Ag2FeGeTe4 (I-42m)

The starting structure is that of Tl2MnGeTe4 (I-42m), with Mn replaced by Fe and Tl replaced by Ag.

How was it computed?
The geometry is from PBEsol (VASP, 500 eV cutoff) under symmetry constraints. Values from the machine-learned potential PET-OMat-S follow a separate relaxation.

Computing times, on virtual CPUs of a shared server
Method | k-points | One run
PBEsol (VASP) | 7×7×7 | 4.7 min on 2 CPUs
PET-OMat-S | n/a | under 1 s on 1 CPU
One run is the wall time to compute the 8-atom cell from scratch, at fixed geometry with those k-points, plus any analysis of its bands, orbitals and charges, which differs between methods.

A machine-learned potential finds that this structure, once disturbed, distorts and gains at least 144 meV per atom. The density of states is a broadened average over interpolated bands, and can be 20% or more from the value at the Fermi level itself. Bulk Ag2FeGeTe4 was computed with parallel spins. At its relaxed geometry under PBEsol, one antiparallel start ends about 135 meV per magnetic atom lower, so the moment, gap and stability given are not the ground state's.

Where are the atoms?
{"space_group": "I-42m (No. 121)", "abc_angstrom": [7.754, 7.754, 6.303], "angles": [90, 90, 90], "sites": [["Fe", "2b", 0, 0, 0.5], ["Ge", "2a", 0, 0, 0], ["Ag", "4c", 0, 0.5, 0], ["Te", "8i", 0.3062, 0.3062, 0.2191]]}

What is known of its stability?
At 0 K, PET-OMat-S finds it unstable, with imaginary vibration at the zone centre (down to 52i cm⁻¹). In PBEsol it is unstable against its elements.

What does the calculation predict?
Formation energy (eV/atom): PBEsol gives 0.225, PET-OMat-S gives 0.176
Spin moment per atom (μB): PBEsol gives 0.42
Volume per atom (Å³): PBEsol gives 23.69, PET-OMat-S gives 25.93
Density of states at E_F (states/eV per atom): PBEsol gives 0.79

It has no band gap in PBEsol, and the states at the Fermi level are mainly Fe d and Te p. Local-orbital PBEsol in the program CP2K has no result, as it failed a test of convergence.